Relaxed structures: CaSn2Sb

Biaxial strain was applied to CaSn2Sb in the (001) plane. Positive strain is tensile. The atoms and the rest of the lattice relaxed, so that the only stress is the imposed one.

CaSn2Sb (P4/mmm), relaxed in LDA (VASP):
{"group": "P4/mmm", "cell": {"a": 4.556, "c": 4.905}, "sites": [["Ca", "1a", 0, 0, 0], ["Sb", "1c", 0.5, 0.5, 0], ["Sn", "2e", 0, 0.5, 0.5]]}

CaSn2Sb (P4/mmm), relaxed in MS-B86bl (VASP):
{"group": "P4/mmm", "cell": {"a": 4.657, "c": 5.007}, "sites": [["Ca", "1a", 0, 0, 0], ["Sb", "1c", 0.5, 0.5, 0], ["Sn", "2e", 0, 0.5, 0.5]]}

CaSn2Sb (P4/mmm), relaxed in r2SCAN+D3(BJ) (our DFT code):
{"group": "P4/mmm", "cell": {"a": 4.609, "c": 4.973}, "sites": [["Ca", "1a", 0, 0, 0], ["Sb", "1c", 0.5, 0.5, 0], ["Sn", "2e", 0, 0.5, 0.5]]}

CaSn2Sb (P4/mmm), relaxed in HSE06 (our DFT code):
{"group": "P4/mmm", "cell": {"a": 4.608, "c": 5.095}, "sites": [["Ca", "1a", 0, 0, 0], ["Sb", "1c", 0.5, 0.5, 0], ["Sn", "2e", 0, 0.5, 0.5]]}

CaSn2Sb (P4/mmm), -1.5% biaxial strain in the (001) plane, relaxed in r2SCAN (our DFT code):
{"group": "P4/mmm", "cell": {"a": 4.571, "c": 5.102}, "sites": [["Ca", "1a", 0, 0, 0], ["Sb", "1c", 0.5, 0.5, 0], ["Sn", "2e", 0, 0.5, 0.5]]}

CaSn2Sb (P4/mmm), -1.5% biaxial strain in the (001) plane, relaxed in PBEsol (our DFT code):
{"group": "P4/mmm", "cell": {"a": 4.528, "c": 5.011}, "sites": [["Ca", "1a", 0, 0, 0], ["Sb", "1c", 0.5, 0.5, 0], ["Sn", "2e", 0, 0.5, 0.5]]}

CaSn2Sb (P4/mmm), -1.5% biaxial strain in the (001) plane, relaxed in MS-B86bl (VASP):
{"group": "P4/mmm", "cell": {"a": 4.587, "c": 5.071}, "sites": [["Ca", "1a", 0, 0, 0], ["Sb", "1c", 0.5, 0.5, 0], ["Sn", "2e", 0, 0.5, 0.5]]}

CaSn2Sb (P4/mmm), -1.5% biaxial strain in the (001) plane, relaxed in r2SCAN+D3(BJ) (our DFT code):
{"group": "P4/mmm", "cell": {"a": 4.54, "c": 5.055}, "sites": [["Ca", "1a", 0, 0, 0], ["Sb", "1c", 0.5, 0.5, 0], ["Sn", "2e", 0, 0.5, 0.5]]}

CaSn2Sb (P4/mmm), -1.5% biaxial strain in the (001) plane, relaxed in HSE06 (our DFT code):
{"group": "P4/mmm", "cell": {"a": 4.539, "c": 5.18}, "sites": [["Ca", "1a", 0, 0, 0], ["Sb", "1c", 0.5, 0.5, 0], ["Sn", "2e", 0, 0.5, 0.5]]}

CaSn2Sb (P4/mmm), -1.5% biaxial strain in the (001) plane, relaxed in LDA (CP2K):
{"group": "P4/mmm", "cell": {"a": 4.489, "c": 4.992}, "sites": [["Ca", "1a", 0, 0, 0], ["Sb", "1c", 0.5, 0.5, 0], ["Sn", "2e", 0, 0.5, 0.5]]}

CaSn2Sb (P4/mmm), -3% biaxial strain in the (001) plane, relaxed in r2SCAN (our DFT code):
{"group": "P4/mmm", "cell": {"a": 4.501, "c": 5.273}, "sites": [["Ca", "1a", 0, 0, 0], ["Sb", "1c", 0.5, 0.5, 0], ["Sn", "2e", 0, 0.5, 0.5]]}

CaSn2Sb (P4/mmm), -3% biaxial strain in the (001) plane, relaxed in PBEsol (our DFT code):
{"group": "P4/mmm", "cell": {"a": 4.459, "c": 5.134}, "sites": [["Ca", "1a", 0, 0, 0], ["Sb", "1c", 0.5, 0.5, 0], ["Sn", "2e", 0, 0.5, 0.5]]}

CaSn2Sb (P4/mmm), -3% biaxial strain in the (001) plane, relaxed in MS-B86bl (VASP):
{"group": "P4/mmm", "cell": {"a": 4.517, "c": 5.178}, "sites": [["Ca", "1a", 0, 0, 0], ["Sb", "1c", 0.5, 0.5, 0], ["Sn", "2e", 0, 0.5, 0.5]]}

CaSn2Sb (P4/mmm), -3% biaxial strain in the (001) plane, relaxed in r2SCAN+D3(BJ) (our DFT code):
{"group": "P4/mmm", "cell": {"a": 4.471, "c": 5.207}, "sites": [["Ca", "1a", 0, 0, 0], ["Sb", "1c", 0.5, 0.5, 0], ["Sn", "2e", 0, 0.5, 0.5]]}

CaSn2Sb (P4/mmm), -3% biaxial strain in the (001) plane, relaxed in HSE06 (our DFT code):
{"group": "P4/mmm", "cell": {"a": 4.47, "c": 5.278}, "sites": [["Ca", "1a", 0, 0, 0], ["Sb", "1c", 0.5, 0.5, 0], ["Sn", "2e", 0, 0.5, 0.5]]}

CaSn2Sb (P4/mmm), -3% biaxial strain in the (001) plane, relaxed in LDA (CP2K):
{"group": "P4/mmm", "cell": {"a": 4.421, "c": 5.126}, "sites": [["Ca", "1a", 0, 0, 0], ["Sb", "1c", 0.5, 0.5, 0], ["Sn", "2e", 0, 0.5, 0.5]]}

CaSn2Sb (P4/mmm), -4.5% biaxial strain in the (001) plane, relaxed in r2SCAN (our DFT code):
{"group": "P4/mmm", "cell": {"a": 4.432, "c": 5.41}, "sites": [["Ca", "1a", 0, 0, 0], ["Sb", "1c", 0.5, 0.5, 0], ["Sn", "2e", 0, 0.5, 0.5]]}

CaSn2Sb (P4/mmm), -4.5% biaxial strain in the (001) plane, relaxed in PBEsol (our DFT code):
{"group": "P4/mmm", "cell": {"a": 4.39, "c": 5.265}, "sites": [["Ca", "1a", 0, 0, 0], ["Sb", "1c", 0.5, 0.5, 0], ["Sn", "2e", 0, 0.5, 0.5]]}

CaSn2Sb (P4/mmm), -4.5% biaxial strain in the (001) plane, relaxed in LDA (VASP):
{"group": "P4/mmm", "cell": {"a": 4.351, "c": 5.222}, "sites": [["Ca", "1a", 0, 0, 0], ["Sb", "1c", 0.5, 0.5, 0], ["Sn", "2e", 0, 0.5, 0.5]]}

CaSn2Sb (P4/mmm), -4.5% biaxial strain in the (001) plane, relaxed in MS-B86bl (VASP):
{"group": "P4/mmm", "cell": {"a": 4.447, "c": 5.301}, "sites": [["Ca", "1a", 0, 0, 0], ["Sb", "1c", 0.5, 0.5, 0], ["Sn", "2e", 0, 0.5, 0.5]]}

CaSn2Sb (P4/mmm), -4.5% biaxial strain in the (001) plane, relaxed in r2SCAN+D3(BJ) (our DFT code):
{"group": "P4/mmm", "cell": {"a": 4.402, "c": 5.325}, "sites": [["Ca", "1a", 0, 0, 0], ["Sb", "1c", 0.5, 0.5, 0], ["Sn", "2e", 0, 0.5, 0.5]]}

CaSn2Sb (P4/mmm), -4.5% biaxial strain in the (001) plane, relaxed in HSE06 (our DFT code):
{"group": "P4/mmm", "cell": {"a": 4.401, "c": 5.386}, "sites": [["Ca", "1a", 0, 0, 0], ["Sb", "1c", 0.5, 0.5, 0], ["Sn", "2e", 0, 0.5, 0.5]]}

CaSn2Sb (P4/mmm), -4.5% biaxial strain in the (001) plane, other dimensions held, relaxed in r2SCAN (our DFT code):
{"group": "P4/mmm", "cell": {"a": 4.432, "c": 5.026}, "sites": [["Ca", "1a", 0, 0, 0], ["Sb", "1c", 0.5, 0.5, 0], ["Sn", "2e", 0, 0.5, 0.5]]}

CaSn2Sb (P4/mmm), -4.5% biaxial strain in the (001) plane, other dimensions held, relaxed in PBEsol (our DFT code):
{"group": "P4/mmm", "cell": {"a": 4.39, "c": 4.946}, "sites": [["Ca", "1a", 0, 0, 0], ["Sb", "1c", 0.5, 0.5, 0], ["Sn", "2e", 0, 0.5, 0.5]]}

CaSn2Sb (P4/mmm), -4.5% biaxial strain in the (001) plane, other dimensions held, relaxed in MS-B86bl (VASP):
{"group": "P4/mmm", "cell": {"a": 4.447, "c": 5.006}, "sites": [["Ca", "1a", 0, 0, 0], ["Sb", "1c", 0.5, 0.5, 0], ["Sn", "2e", 0, 0.5, 0.5]]}

CaSn2Sb (P4/mmm), -4.5% biaxial strain in the (001) plane, other dimensions held, relaxed in r2SCAN+D3(BJ) (our DFT code):
{"group": "P4/mmm", "cell": {"a": 4.402, "c": 4.972}, "sites": [["Ca", "1a", 0, 0, 0], ["Sb", "1c", 0.5, 0.5, 0], ["Sn", "2e", 0, 0.5, 0.5]]}

CaSn2Sb (P4/mmm), -4.5% biaxial strain in the (001) plane, other dimensions held, relaxed in HSE06 (our DFT code):
{"group": "P4/mmm", "cell": {"a": 4.401, "c": 5.095}, "sites": [["Ca", "1a", 0, 0, 0], ["Sb", "1c", 0.5, 0.5, 0], ["Sn", "2e", 0, 0.5, 0.5]]}

CaSn2Sb (P4/mmm), -4.5% biaxial strain in the (001) plane, other dimensions held, relaxed in LDA (CP2K):
{"group": "P4/mmm", "cell": {"a": 4.352, "c": 4.918}, "sites": [["Ca", "1a", 0, 0, 0], ["Sb", "1c", 0.5, 0.5, 0], ["Sn", "2e", 0, 0.5, 0.5]]}
